Crystal record: Ba4Cu4TeSSe4 (P-1)

Ba4Cu4TeSSe4 was derived from Ba2Cu2SSe2 (C2/m) by replacing 50% of the S by Te in an ordered pattern.

Method
The geometry is from HSE06 (VASP, 520 eV cutoff) under symmetry constraints. Single-point runs followed with LAK (VASP). Values from r2SCAN (VASP) and the machine-learned potential PET-OMat-S+D3(BJ) follow a separate relaxation.

Computing times, on virtual CPUs of a shared Intel Xeon server
Method | k-points | One run
HSE06 (VASP) | 2×2×2 | 8.8 min on 16 CPUs
r2SCAN (VASP) | 4×4×3 | 5.7 min on 16 CPUs
LAK (VASP) | 4×4×3 | 11 min on 8 CPUs
HLE17 (VASP) | 4×4×3 | 15 min on 8 CPUs
B3PW91 (VASP) | 2×2×2 | 4.3 min on 16 CPUs
PET-OMat-S+D3(BJ) | n/a | under 1 s on 1 CPU
One run is the wall time to compute the 14-atom cell from scratch, at fixed geometry with those k-points, plus any analysis of its bands, orbitals and charges, which differs between methods. Semilocal runs correct the energies, forces and stresses of HSE06 (VASP) for a coarse k-mesh, and a single run's time leaves them out.

Spin-orbit coupling is left out of the properties listed below, though the crystal holds Te. The formation energy's elemental references include the S8 molecule. The HSE06 k-mesh is coarse, which can put its gap about 0.1 eV off.

Properties
Property | Method and value
Band gap (eV) | HSE06 gives 1.83, r2SCAN gives 1.22, LAK gives 1.36
Formation energy (eV/atom) | HSE06 gives −1.306, r2SCAN gives −1.291, PET-OMat-S+D3(BJ) gives −1.090
Volume per atom (Å³) | HSE06 gives 26.29, r2SCAN gives 25.85, PET-OMat-S+D3(BJ) gives 25.05
Bulk modulus (GPa) | PET-OMat-S+D3(BJ) gives 49
Harmonic-mean electron mass (m_e) | r2SCAN gives 0.297

In HSE06 the gap is direct in this ordered cell; the valence edge is mainly Se p and Cu d.

Stability
At 0 K, PET-OMat-S+D3(BJ) finds no imaginary vibration in a supercell of 28 atoms.

Structure
The crystal is triclinic, P-1 (No. 2), with a = 6.660 Å, b = 7.398 Å, c = 8.615 Å, α = 107.5°, β = 106.9°, γ = 101.4°. Its sites are Te 1a (0, 0, 0); S 1b (0, 0, 1/2); Cu 2i (0.380, 0.919, 0.077), 2i (0.658, 0.072, 0.433); Se 2i (0.364, 0.719, 0.271), 2i (0.651, 0.276, 0.241); Ba 2i (0.194, 0.334, 0.862), 2i (0.218, 0.320, 0.397).